Crystal record: Ta3Si5C8 (P3m1)

The starting structure is that of SiC (P6_3mc), with 3/8 of the Si replaced by Ta in one ordered arrangement.

How was it computed?
We optimised the atoms and lattice with plane-wave PBEsol in VASP, keeping the symmetry. We then ran the hybrid HSE06 (VASP) on the result. For comparison we relaxed it with the machine-learned potential MACE-MPA-0.

Computing times, on virtual CPUs of a shared Intel Xeon server
Method | k-points | One run
PBEsol (VASP) | 11×11×2 | 3.1 min on 2 CPUs
mBEEF (VASP) | 11×11×2 | 2.7 min on 4 CPUs
r2SCAN (VASP) | 11×11×2 | 78 s on 16 CPUs
HSE06 (VASP) | 10×10×2 | 24 min on 16 CPUs
MACE-MPA-0 | n/a | under 1 s on 1 CPU
One run is the wall time to compute the 16-atom cell from scratch, at fixed geometry with those k-points, plus any analysis of its bands, orbitals and charges, which differs between methods. HSE06 (VASP) takes its exact exchange from every second k-point along each axis.

The formation energy's elemental references include diamond-cubic C. HSE06 tends to make a metal's bands too wide and its moments too large, so a GGA is often nearer to measurement. The density of states is a broadened average over interpolated bands, and can be 20% or more from the value at the Fermi level itself.

What does the calculation predict?
Method | Formation energy (eV/atom) | Volume per atom (Å³) | Bulk modulus (GPa) | Density of states within 0.4 eV of E_F (states/eV per atom)
PBEsol | 0.030 | 11.73 | n/a | 0.31
HSE06 | n/a | n/a | n/a | 0.22
MACE-MPA-0 | −0.021 | 12.01 | 180 | n/a

It has no band gap in PBEsol, and the states at the Fermi level are mainly Ta d. It has none in HSE06 either.

What is known of its stability?
At 0 K, MACE-MPA-0 finds no imaginary vibration in a supercell of 64 atoms. In PBEsol it is unstable against its elements.

Where are the atoms?
The crystal is trigonal (P3m1). Its primitive cell in extended XYZ format, in Å:
16
Lattice="3.1669 0 0 -1.5835 2.7426 0 0 0 21.6046" pbc="T T T"
C 1.583 0.914 8.296
C 0 1.828 2.751
C 0 0 5.248
C 0 0 0.268
C 1.583 0.914 18.799
C 0 1.828 13.271
C 0 0 16.313
C 0 0 10.767
Si 1.583 0.914 10.188
Si 0 1.828 4.687
Si 0 0 2.178
Si 0 0 18.236
Si 0 0 12.706
Ta 0 0 7.4
Ta 1.583 0.914 20.95
Ta 0 1.828 15.42